Relaxed structures: LaAuO2

Films of LaAuO2 with (11-20) faces were cut to different thicknesses. Each has the bulk's composition, and bare surfaces. Indices refer to the conventional cell of the ordered crystal (R-3m). The in-plane lattice was held at the bulk's, and all atoms relaxed.

LaAuO2 (R-3m), relaxed in PBE (Quantum ESPRESSO) (doubtful):
{"group": "R-3m", "cell": {"a": 3.901, "c": 17.999}, "sites": [["Au", "3a", 0, 0, 0], ["La", "3b", 0, 0, 0.5], ["O", "6c", 0, 0, 0.1124]]}

The (11-20) surface of LaAuO2 (R-3m), 3.9 Å film, relaxed in PBE (Quantum ESPRESSO):
8
Lattice="6.4085 -0.0146 0 -2.3607 6.3317 0 0 0 14.949" pbc="T T F"
O 3.434 2.265 6.525
O 0.614 4.052 6.525
Au -1.18 3.166 6.562
La 3.204 -0.007 6.902
La 2.024 3.159 8.047
Au 0 0 8.387
O 1.794 0.886 8.424
O 2.254 5.431 8.424

The (11-20) surface of LaAuO2 (R-3m), 5.8 Å film, relaxed in PBE (Quantum ESPRESSO) (doubtful):
12
Lattice="6.4085 -0.0146 0 -2.3607 6.3317 0 0 0 16.898" pbc="T T F"
La 3.204 -0.007 6.607
O 3.432 2.237 6.678
Au -1.18 3.166 6.698
O 0.616 4.08 6.678
Au 0 0 8.449
O 1.899 0.626 8.449
La 2.024 3.159 8.449
O 2.149 5.691 8.449
O 3.432 2.237 10.22
Au -1.18 3.166 10.2
O 0.616 4.08 10.22
La 3.204 -0.007 10.291

The (11-20) surface of LaAuO2 (R-3m), 7.8 Å film, relaxed in PBE (Quantum ESPRESSO) (doubtful):
16
Lattice="6.4085 -0.0146 0 -2.3607 6.3317 0 0 0 18.847" pbc="T T F"
O 3.428 2.263 6.628
O 0.62 4.054 6.628
La 3.204 -0.007 6.708
Au -1.18 3.166 6.66
La 2.024 3.159 8.287
Au 0 0 8.457
O 1.896 0.684 8.471
O 2.152 5.633 8.471
O 3.333 2.468 10.376
Au -1.18 3.166 10.39
O 0.715 3.849 10.376
La 3.204 -0.007 10.56
La 2.024 3.159 12.139
Au 0 0 12.187
O 1.8 0.889 12.219
O 2.248 5.428 12.219
